Relaxed structures: Mg3La3Pd2In

Films of Mg3La3Pd2In with (10-10) faces were cut to different thicknesses. Each has the bulk's composition, and bare surfaces. Indices refer to the conventional cell of the ordered crystal (P-62m). The in-plane lattice was held at the bulk's, and all atoms relaxed.

Mg3La3Pd2In (P-62m), relaxed in PBEsol:
{"group": "P-62m", "cell": {"a": 7.531, "c": 4.452}, "sites": [["In", "1a", 0, 0, 0], ["La", "3f", 0, 0.4303, 0], ["Mg", "3g", 0, 0.7515, 0.5], ["Pd", "2d", "1/3", "2/3", 0.5]]}

The (10-10) surface of Mg3La3Pd2In (P-62m), 6.5 Å film, relaxed in r2SCAN:
9
Lattice="7.6529 0 0 0 4.4795 0 0 0 18.6179" pbc="T T F"
La 1.895 0 6.643
Pd 0.118 2.24 7.376
Mg 4.905 2.24 7.546
In 3.824 0 9.309
La 7.085 0 9.309
Mg 2.039 2.24 9.309
Mg 4.905 2.24 11.072
Pd 0.118 2.24 11.242
La 1.895 0 11.975

The (10-10) surface of Mg3La3Pd2In (P-62m), 6.5 Å film, relaxed in PBEsol:
9
Lattice="7.5312 0 0 0 4.4517 0 0 0 18.6179" pbc="T T F"
La 1.846 0 6.669
Pd 0.116 2.226 7.384
Mg 4.843 2.226 7.527
In 3.762 0 9.309
La 6.989 0 9.309
Mg 2 2.226 9.309
Mg 4.843 2.226 11.091
Pd 0.116 2.226 11.234
La 1.846 0 11.949

The (10-10) surface of Mg3La3Pd2In (P-62m), 13.0 Å film, relaxed in r2SCAN:
18
Lattice="7.6529 0 0 0 4.4795 0 0 0 25.1405" pbc="T T F"
La 1.725 0 6.547
Pd 0.1 2.24 7.415
Mg 4.948 2.24 7.391
In 3.831 0 9.097
La 7.113 0 9.336
Mg 2.03 2.24 9.27
Mg 4.787 2.24 10.832
Pd 7.645 2.24 11.52
La 2.258 0 12.083
La 6.085 0 13.058
Pd 3.818 2.24 13.621
Mg 0.961 2.24 14.309
La 3.286 0 15.804
Mg 5.857 2.24 15.871
In 0.005 0 16.044
Mg 1.122 2.24 17.75
Pd 3.927 2.24 17.726
La 5.551 0 18.593

The (10-10) surface of Mg3La3Pd2In (P-62m), 13.0 Å film, relaxed in PBEsol:
18
Lattice="7.5312 0 0 0 4.4517 0 0 0 25.1405" pbc="T T F"
La 1.685 0 6.641
Mg 4.876 2.226 7.439
Pd 0.096 2.226 7.484
In 3.766 0 9.145
La 7.002 0 9.399
Mg 1.974 2.226 9.353
Mg 4.726 2.226 10.875
Pd 0.004 2.226 11.535
La 2.23 0 12.096
La 5.995 0 13.044
Pd 3.77 2.226 13.605
Mg 0.961 2.226 14.266
La 3.236 0 15.741
Mg 5.74 2.226 15.788
In 0 0 15.995
Mg 1.11 2.226 17.701
Pd 3.862 2.226 17.657
La 5.451 0 18.5

The (10-10) surface of Mg3La3Pd2In (P-62m), 19.6 Å film, relaxed in r2SCAN:
27
Lattice="7.6529 0 0 0 4.4795 0 0 0 31.6631" pbc="T T F"
La 1.68 0 6.493
Mg 4.928 2.24 7.322
Pd 0.075 2.24 7.365
In 3.803 0 9.035
Mg 1.995 2.24 9.224
La 7.072 0 9.271
Mg 4.758 2.24 10.767
Pd 7.63 2.24 11.469
La 2.248 0 12.033
La 6.056 0 12.982
Pd 3.871 2.24 13.625
Mg 1.005 2.24 14.194
In 0.058 0 15.832
La 3.352 0 15.832
Mg 5.837 2.24 15.832
Mg 1.005 2.24 17.469
Pd 3.871 2.24 18.038
La 6.056 0 18.681
La 2.248 0 19.63
Pd 7.63 2.24 20.194
Mg 4.758 2.24 20.896
La 7.072 0 22.392
Mg 1.995 2.24 22.439
In 3.803 0 22.628
Pd 0.075 2.24 24.298
Mg 4.928 2.24 24.341
La 1.68 0 25.17

The (10-10) surface of Mg3La3Pd2In (P-62m), 19.6 Å film, relaxed in PBEsol:
27
Lattice="7.5312 0 0 0 4.4517 0 0 0 31.6631" pbc="T T F"
La 1.647 0 6.639
Mg 4.852 2.226 7.425
Pd 0.069 2.226 7.484
In 3.736 0 9.138
La 6.962 0 9.386
Mg 1.938 2.226 9.359
Mg 4.695 2.226 10.866
Pd 7.517 2.226 11.535
La 2.217 0 12.1
La 5.96 0 13.026
Pd 3.816 2.226 13.657
Mg 1.001 2.226 14.206
In 0.057 0 15.832
La 3.3 0 15.832
Mg 5.724 2.226 15.832
Mg 1.001 2.226 17.458
Pd 3.816 2.226 18.006
La 5.96 0 18.637
La 2.217 0 19.564
Pd 7.517 2.226 20.128
Mg 4.695 2.226 20.797
La 6.962 0 22.277
Mg 1.938 2.226 22.304
In 3.736 0 22.525
Pd 0.069 2.226 24.179
Mg 4.852 2.226 24.238
La 1.647 0 25.024
